Cs4NiO4 (C2/m)

Cs4NiO4 was derived from Rb4NiO4 (C2/m) by replacing Rb by Cs.

r2SCAN: meta-GGA DFT (VASP), gave the structure
HSE06: hybrid DFT (VASP), at the r2SCAN geometry
PBEsol: plane-wave DFT (VASP), relaxed for itself
PET-OMat-S: machine-learned potential, relaxed for itself

Computing times, on virtual CPUs of a shared Intel Xeon server
Method | k-points | One run
r2SCAN (VASP) | 6×6×5 | not given
r2SCAN (GPAW) | 6×6×5 | 13 min on 8 CPUs
PBEsol (VASP) | 6×6×5 | not given
SCAN+rVV10 (VASP) | 6×6×5 | not given
HSE06 (VASP) | 4×4×3 | not given
PET-OMat-S | n/a | under 1 s on 1 CPU
One run is the wall time to compute the 9-atom cell from scratch, at fixed geometry with those k-points, plus any analysis of its bands, orbitals and charges, which differs between methods.

The density of states is a broadened average over interpolated bands, and can be 20% or more from the value at the Fermi level itself. The spins were started parallel, and another order may lie lower.

The crystal is monoclinic, C2/m (No. 12), with a = 10.261 Å, b = 6.639 Å, c = 6.558 Å, β = 109.0°. Its sites are O 8j (0.1054, 0.193, 0.173); Ni 2a (0, 0, 0); Cs 4i (0.1903, 0, 0.593), 4i (0.3878, 0, 0.165).

At 0 K, PET-OMat-S finds no imaginary vibration in a supercell of 72 atoms.

Property | Method and value
Band gap (eV) | r2SCAN gives 0.29, HSE06 gives 1.45, PBEsol gives 0.00
Formation energy (eV/atom) | r2SCAN gives −1.211, PBEsol gives −1.111
Spin moment per atom (μB) | r2SCAN gives 0.22, HSE06 gives 0.22, PBEsol gives 0.22
Volume per atom (Å³) | r2SCAN gives 23.46, PBEsol gives 22.48, PET-OMat-S gives 25.98
Bulk modulus (GPa) | PET-OMat-S gives 18
Density of states at E_F (states/eV per atom) | PBEsol gives 0.84

The r2SCAN gap is so narrow that the bands may be crossed or inverted. PBEsol+DMFT in the program w2dynamics has no result, as its Monte Carlo chains stayed in different states.